Relaxed structures: Sc2In

Superlattices of Sc2In and Y2In were built with (0001) interfaces. Each has n planes of Sc and then n of Y, and n was varied. Each stands free: its atoms and lattice relaxed, so the two kinds of layer share one in-plane lattice. The two pure crystals are given unstrained, in the same structure.

YScIn (P3m1), 4 + 4 superlattice, relaxed in PBE (GPAW):
{"group": "P3m1", "cell": {"a": 5.222, "c": 13.097}, "sites": [["In", "1b", "1/3", "2/3", 0.1203], ["In", "1b", "1/3", "2/3", 0.6298], ["In", "1c", "2/3", "1/3", 0.3841], ["In", "1c", "2/3", "1/3", 0.8655], ["Sc", "1a", 0, 0, 0.5119], ["Sc", "1a", 0, 0, 0.7452], ["Sc", "1b", "1/3", "2/3", 0.8657], ["Sc", "1c", "2/3", "1/3", 0.6248], ["Y", "1a", 0, 0, 0.2547], ["Y", "1a", 0, 0, 0.9884], ["Y", "1b", "1/3", "2/3", 0.3846], ["Y", "1c", "2/3", "1/3", 0.1248]]}

Y2In (P63/mmc), relaxed in PBE (GPAW):
{"group": "P6_3/mmc", "cell": {"a": 5.395, "c": 6.753}, "sites": [["In", "2c", "1/3", "2/3", 0.25], ["Y", "2a", 0, 0, 0], ["Y", "2d", "1/3", "2/3", 0.75]]}
